Relaxed structures: SbSeBr

The Br and Se atoms of SbSeBr were arranged in different patterns on the sites that they share. All patterns used one cell of 12 atoms with 8 of these sites, and the atoms and the lattice relaxed.

SbSeBr (P63mc), relaxed in r2SCAN+D3(BJ) (VASP):
{"group": "P6_3mc", "cell": {"a": 4.014, "c": 12.835}, "sites": [["Br", "2a", 0, 0, 0.3571], ["Sb", "2b", "1/3", "2/3", 0.0061], ["Se", "2b", "1/3", "2/3", 0.625]]}

SbSeBr (P3m1), P3m1 order with 38% unlike pairs, relaxed in r2SCAN+D3(BJ) (VASP):
{"group": "P3m1", "cell": {"a": 4.018, "c": 25.762}, "sites": [["Br", "1a", 0, 0, 0.0678], ["Br", "1a", 0, 0, 0.3173], ["Br", "1b", "1/3", "2/3", 0.687], ["Br", "1c", "2/3", "1/3", 0.4358], ["Sb", "1b", "1/3", "2/3", 0.509], ["Sb", "1b", "1/3", "2/3", 0.9945], ["Sb", "1c", "2/3", "1/3", 0.2441], ["Sb", "1c", "2/3", "1/3", 0.7602], ["Se", "1a", 0, 0, 0.5684], ["Se", "1a", 0, 0, 0.8197], ["Se", "1b", "1/3", "2/3", 0.1847], ["Se", "1c", "2/3", "1/3", 0.9351]]}

SbSeBr (P3m1), P3m1 order with 38% unlike pairs, relaxed in rev-vdW-DF2 (VASP):
{"group": "P3m1", "cell": {"a": 4.036, "c": 25.551}, "sites": [["Br", "1a", 0, 0, 0.0686], ["Br", "1a", 0, 0, 0.318], ["Br", "1b", "1/3", "2/3", 0.6864], ["Br", "1c", "2/3", "1/3", 0.4349], ["Sb", "1b", "1/3", "2/3", 0.5093], ["Sb", "1b", "1/3", "2/3", 0.994], ["Sb", "1c", "2/3", "1/3", 0.2436], ["Sb", "1c", "2/3", "1/3", 0.7609], ["Se", "1a", 0, 0, 0.5703], ["Se", "1a", 0, 0, 0.822], ["Se", "1b", "1/3", "2/3", 0.1826], ["Se", "1c", "2/3", "1/3", 0.9329]]}

SbSeBr (P3m1), P3m1 order with 25% unlike pairs, unstable to distortion according to a learned potential, relaxed in r2SCAN+D3(BJ) (VASP):
{"group": "P3m1", "cell": {"a": 3.911, "c": 26.154}, "sites": [["Br", "1a", 0, 0, 0.0664], ["Br", "1a", 0, 0, 0.3163], ["Br", "1a", 0, 0, 0.5864], ["Br", "1c", "2/3", "1/3", 0.4313], ["Sb", "1b", "1/3", "2/3", 0.5089], ["Sb", "1b", "1/3", "2/3", 0.991], ["Sb", "1c", "2/3", "1/3", 0.2413], ["Sb", "1c", "2/3", "1/3", 0.7568], ["Se", "1a", 0, 0, 0.8198], ["Se", "1b", "1/3", "2/3", 0.181], ["Se", "1b", "1/3", "2/3", 0.6938], ["Se", "1c", "2/3", "1/3", 0.9306]]}

SbSeBr (P3m1), P3m1 order with 25% unlike pairs, unstable to distortion according to a learned potential, relaxed in rev-vdW-DF2 (VASP):
{"group": "P3m1", "cell": {"a": 3.947, "c": 25.706}, "sites": [["Br", "1a", 0, 0, 0.0674], ["Br", "1a", 0, 0, 0.3183], ["Br", "1a", 0, 0, 0.5881], ["Br", "1c", "2/3", "1/3", 0.432], ["Sb", "1b", "1/3", "2/3", 0.5102], ["Sb", "1b", "1/3", "2/3", 0.99], ["Sb", "1c", "2/3", "1/3", 0.2414], ["Sb", "1c", "2/3", "1/3", 0.7564], ["Se", "1a", 0, 0, 0.8216], ["Se", "1b", "1/3", "2/3", 0.1794], ["Se", "1b", "1/3", "2/3", 0.691], ["Se", "1c", "2/3", "1/3", 0.9277]]}

SbSeBr (P3m1), P3m1 order with 12% unlike pairs, unstable to distortion according to a learned potential, relaxed in r2SCAN+D3(BJ) (VASP):
{"group": "P3m1", "cell": {"a": 4.067, "c": 24.766}, "sites": [["Br", "1a", 0, 0, 0.0675], ["Br", "1a", 0, 0, 0.3178], ["Br", "1b", "1/3", "2/3", 0.1842], ["Br", "1c", "2/3", "1/3", 0.4358], ["Sb", "1b", "1/3", "2/3", 0.5136], ["Sb", "1b", "1/3", "2/3", 0.9893], ["Sb", "1c", "2/3", "1/3", 0.2509], ["Sb", "1c", "2/3", "1/3", 0.7538], ["Se", "1a", 0, 0, 0.574], ["Se", "1a", 0, 0, 0.8179], ["Se", "1b", "1/3", "2/3", 0.69], ["Se", "1c", "2/3", "1/3", 0.9288]]}

SbSeBr (P3m1), P3m1 order with 12% unlike pairs, unstable to distortion according to a learned potential, relaxed in rev-vdW-DF2 (VASP):
{"group": "P3m1", "cell": {"a": 4.077, "c": 24.59}, "sites": [["Br", "1a", 0, 0, 0.0678], ["Br", "1a", 0, 0, 0.3194], ["Br", "1b", "1/3", "2/3", 0.1818], ["Br", "1c", "2/3", "1/3", 0.4359], ["Sb", "1b", "1/3", "2/3", 0.5151], ["Sb", "1b", "1/3", "2/3", 0.9879], ["Sb", "1c", "2/3", "1/3", 0.2504], ["Sb", "1c", "2/3", "1/3", 0.754], ["Se", "1a", 0, 0, 0.5774], ["Se", "1a", 0, 0, 0.8205], ["Se", "1b", "1/3", "2/3", 0.6881], ["Se", "1c", "2/3", "1/3", 0.9255]]}
